HfTa2Nb2C5 (Imm2)

The starting structure is that of TaC (Fm-3m), with 2/5 of the Ta replaced by Nb and 1/5 of the Ta replaced by Hf in one ordered arrangement.

The geometry is from PBE (GPAW, 500 eV cutoff) under symmetry constraints. Values from the machine-learned potential PET-OMAD-S follow a separate relaxation.

Computing times, on virtual CPUs of a shared server
Method | k-points | One run
PBE (GPAW) | 9×9×9 | 5.8 min on 8 CPUs
r2SCAN (VASP) | 9×9×9 | not given
PET-OMAD-S | n/a | under 1 s on 1 CPU
One run is the wall time to compute the 10-atom cell from scratch, at fixed geometry with those k-points, plus any analysis of its bands, orbitals and charges, which differs between methods.

The density of states is a broadened average over interpolated bands, and can be 20% or more from the value at the Fermi level itself. The formation energy's elemental references include diamond-cubic C.

{"space_group": "Imm2 (No. 44)", "abc_angstrom": [3.193, 4.5, 15.957], "angles": [90, 90, 90], "sites": [["C", "2b", 0, 0.5, 0], ["C", "2b", 0.5, 0, 0.1001], ["C", "2b", 0, 0.5, 0.1969], ["C", "2b", 0.5, 0, 0.3011], ["C", "2b", 0, 0.5, 0.4022], ["Nb", "2a", 0, 0, 0.0016], ["Nb", "2a", 0, 0, 0.1984], ["Hf", "2a", 0, 0, 0.7995], ["Ta", "2a", 0, 0, 0.5987], ["Ta", "2a", 0, 0, 0.4015]]}

Method | Formation energy (eV/atom) | Volume per atom (Å³) | Bulk modulus (GPa) | Density of states at E_F (states/eV per atom)
PBE | −0.724 | 11.46 | n/a | 0.30
PET-OMAD-S | −0.753 | 11.20 | 279 | n/a

It has no band gap in PBE, and the states at the Fermi level are mainly Nb d and Ta d.

At 0 K, PET-OMAD-S finds no imaginary vibration in a supercell of 80 atoms.